Relaxed structures: InSb3Se3Te3

In a sheet of InSb3Se3Te3, a fraction x of the Te atoms was replaced by S. Every composition used one cell of 20 atoms with 6 of these sites, and the atoms and the in-plane lattice relaxed.

A sheet of In2Sb6Se6Te5S, relaxed in PBEsol (VASP):
20
Lattice="-7.0574 -4.0793 0 7.0574 -4.0793 0 0 0 20.1842" pbc="T T F"
Te 1.183 -2.04 6.425
Se -2.298 -4.086 6.779
Se 4.76 -4.073 6.779
S 1.205 -6.119 6.852
In -1.096 -6.119 8.115
In -1.161 -2.04 8.134
Sb 2.375 -4.119 8.161
Sb -4.683 -4.039 8.161
Te -0.054 -4.088 10.126
Te 7.003 -4.07 10.126
Te -3.521 -6.119 10.172
Te -3.506 -2.04 10.206
Sb 1.145 -6.119 12.21
Sb -2.364 -4.086 12.207
Sb 4.693 -4.072 12.207
Sb 1.163 -2.04 12.184
Se -1.184 -6.119 13.735
Se -4.765 -4.1 13.686
Se 2.292 -4.058 13.686
Se -1.188 -2.04 13.714

A sheet of InSb3Se3TeS2, relaxed in PBEsol (VASP):
20
Lattice="-6.9298 -3.9611 0 6.9298 -3.9611 0 0 0 19.9015" pbc="T T F"
Se -2.214 -3.961 6.603
Se 4.716 -3.961 6.603
S 1.517 -5.942 6.797
S 1.517 -1.981 6.797
In -0.83 -5.942 7.715
In -0.83 -1.981 7.715
Sb -4.445 -3.961 8.337
Sb 2.485 -3.961 8.337
Te -0.209 -3.961 9.865
Te 6.72 -3.961 9.865
S 3.294 -5.942 10.222
S 3.294 -1.981 10.222
Sb 1.088 -5.942 11.918
Sb 1.088 -1.981 11.918
Sb -2.493 -3.961 11.951
Sb 4.437 -3.961 11.951
Se -1.301 -5.942 13.46
Se -4.803 -3.961 13.517
Se 2.127 -3.961 13.517
Se -1.301 -1.981 13.46

A sheet of In2Sb6Se6TeS5, relaxed in PBEsol (VASP):
20
Lattice="-6.863 -3.9399 0 6.863 -3.9399 0 0 0 19.8006" pbc="T T F"
Se 4.643 -3.94 6.582
Se -2.288 -3.94 6.728
S 1.204 -5.975 6.821
S 1.204 -1.905 6.821
In -1.101 -5.989 8.077
In -1.101 -1.89 8.077
Sb -4.575 -3.94 8.169
Sb 2.401 -3.94 8.151
S 6.68 -3.94 9.822
S 3.496 -5.828 9.931
Te -0.09 -3.94 9.924
S 3.496 -2.052 9.931
Sb 4.551 -3.94 11.47
Sb 1.133 -5.942 11.919
Sb -2.352 -3.94 11.868
Sb 1.133 -1.938 11.919
Se -1.157 -5.895 13.322
Se 2.267 -3.94 13.311
Se -1.157 -1.985 13.322
Se -4.663 -3.94 13.568

A sheet of InSb3Se3S3, relaxed in PBEsol (VASP):
20
Lattice="-6.8298 -3.9048 0 6.8298 -3.9048 0 0 0 19.6996" pbc="T T F"
Se -2.265 -3.905 6.712
Se 4.565 -3.905 6.712
S 1.131 -5.857 6.837
S 1.131 -1.952 6.837
In -1.126 -5.857 8.181
Sb -4.549 -3.905 8.156
Sb 2.281 -3.905 8.156
In -1.126 -1.952 8.181
S -0.14 -3.905 9.839
S 6.689 -3.905 9.839
S -3.299 -5.857 9.903
S -3.299 -1.952 9.903
Sb -2.254 -3.905 11.578
Sb 4.575 -3.905 11.578
Sb 1.117 -5.857 11.696
Sb 1.117 -1.952 11.696
Se -1.091 -5.857 13.226
Se -4.597 -3.905 13.222
Se 2.233 -3.905 13.222
Se -1.091 -1.952 13.226
